Computed properties of Ba3SrSn8 (Pmn21)

Ba3SrSn8 was modelled from BaSi2 (Pnma) by replacing Si by Sn, then replacing 25% of the Ba by Sr in an ordered pattern.

We optimised the atoms and lattice with plane-wave PBEsol, keeping the symmetry. For comparison we relaxed it with the machine-learned potential PET-OMAD-S, r2SCAN and the hybrid HSE06.

Computing times, on virtual CPUs of a shared AMD EPYC server
Method | k-points | One run
PBEsol | 3×4×3 | 2.2 min on 2 CPUs
r2SCAN | 3×4×3 | 73 s on 4 CPUs
HSE06 | 3×4×3 | 2.6 min on 12 CPUs
HSE03 | 3×4×3 | 2.4 min on 12 CPUs
PET-OMAD-S | n/a | under 1 s on 1 CPU
One run is the wall time to compute the 24-atom cell from scratch, at fixed geometry with those k-points, plus any analysis of its bands, orbitals and charges, which differs between methods.

data_Ba3SrSn8
_symmetry_space_group_name_H-M 'Pmn21'
_symmetry_Int_Tables_number 31
_cell_length_a 7.162
_cell_length_b 9.406
_cell_length_c 11.902
_cell_angle_alpha 90
_cell_angle_beta 90
_cell_angle_gamma 90
loop_
_atom_site_label
_atom_site_fract_x
_atom_site_fract_y
_atom_site_fract_z
Sn1 0 0.9391 0.5553
Sn2 0 0.4375 0.9462
Sn3 0 0.2057 0.3917
Sn4 0 0.6952 0.1045
Sn5 0.2931 0.0584 0.842
Sn6 0.2056 0.4295 0.16
Sr1 0 0.7667 0.8149
Ba1 0 0.2709 0.6844
Ba2 0 0.0893 0.0878
Ba3 0 0.6002 0.4113

Property | PBEsol | PET-OMAD-S | r2SCAN | HSE06
Band gap (eV) | 0.00 | n/a | 0.25 | n/a
Formation energy (eV/atom) | −0.600 | −0.579 | −0.632 | −0.578
Volume per atom (Å³) | 33.41 | 33.90 | 36.22 | 35.95
Bulk modulus (GPa) | n/a | 24 | 26 | n/a
Shear modulus (GPa) | n/a | 13 | 16 | n/a
Debye temperature from elasticity (K) | n/a | 154 | 170 | n/a

It has no band gap in PBEsol.

At 0 K, PBEsol finds no imaginary vibration at the zone centre. Its PBEsol energy of mixing from BaSn2 and SrSn2 in the Pnma structure is −4 meV/atom.